Relaxed structures: Zn2SSe

Hydrostatic pressure was applied to Zn2SSe. The atoms and the lattice relaxed at each pressure.

Zn2SSe (R3m), at 1 GPa, relaxed in PBEsol (GPAW):
{"group": "R3m", "cell": {"a": 3.865, "c": 18.961}, "sites": [["S", "3a", 0, 0, 0.8744], ["Se", "3a", 0, 0, 0.3757], ["Zn", "3a", 0, 0, 0.5038], ["Zn", "3a", 0, 0, 0.996]]}

Zn2SSe (R3m), at 2 GPa, relaxed in PBEsol (GPAW):
{"group": "R3m", "cell": {"a": 3.849, "c": 18.882}, "sites": [["S", "3a", 0, 0, 0.8744], ["Se", "3a", 0, 0, 0.3758], ["Zn", "3a", 0, 0, 0.5038], ["Zn", "3a", 0, 0, 0.996]]}

Zn2SSe (R3m), at 3 GPa, relaxed in PBEsol (GPAW):
{"group": "R3m", "cell": {"a": 3.833, "c": 18.807}, "sites": [["S", "3a", 0, 0, 0.1257], ["Se", "3a", 0, 0, 0.6242], ["Zn", "3a", 0, 0, 0.004], ["Zn", "3a", 0, 0, 0.4961]]}
